Crystal record: Sc5Ga3O12 (R3)

This crystal was modelled from Sc2O3 (R-3c) by replacing 37.5% of the Sc by Ga in an ordered pattern.

Structure relaxed by PBE in a DFT program. Also run on that structure: the hybrid HSE06. Relaxed separately: the machine-learned potential MACE-MPA-0.

Computing times, on virtual CPUs of a shared Intel Xeon (Granite Rapids) server
Method | k-points | One run
PBE | 4×4×4 | 68 s on 1 CPU
r2SCAN | 4×4×4 | 52 s on 1 CPU
HSE06 | 2×2×2 | 91 s on 1 CPU
MACE-MPA-0 | n/a | under 1 s on 1 CPU
One run is the wall time to compute the 20-atom cell from scratch, at fixed geometry with those k-points, plus any analysis of its bands, orbitals and charges, which differs between methods.

Property | Method and value
Band gap (eV) | PBE gives 3.98, HSE06 gives 5.64
Formation energy (eV/atom) | PBE gives −2.837, MACE-MPA-0 gives −3.014
Volume per atom (Å³) | PBE gives 11.20, MACE-MPA-0 gives 11.22
Bulk modulus (GPa) | PBE gives 173, MACE-MPA-0 gives 168
Harmonic-mean electron mass (m_e) | PBE gives 0.576

In PBE the gap is direct in this ordered cell; the valence edge is mainly O p.

At 0 K, PBE finds no imaginary vibration at the zone centre. Its PBE energy of mixing from Sc2O3 and Ga2O3 in the R-3c structure is +27 meV/atom.

{"space_group": "R3 (No. 146, hexagonal axes)", "abc_angstrom": [5.253, 5.253, 28.122], "angles": [90, 90, 120], "sites": [["O", "9b", 0.0218, 0.3755, 0.0417], ["O", "9b", 0.3684, 0.0412, 0.2094], ["O", "9b", 0.2957, 0.3142, 0.124], ["O", "9b", 0.0202, 0.6464, 0.2926], ["Ga", "3a", 0, 0, 0.9275], ["Ga", "3a", 0, 0, 0.4273], ["Sc", "3a", 0, 0, 0.8208], ["Sc", "3a", 0, 0, 0.3216], ["Ga", "3a", 0, 0, 0.6784], ["Sc", "3a", 0, 0, 0.178], ["Sc", "3a", 0, 0, 0.5733], ["Sc", "3a", 0, 0, 0.07]]}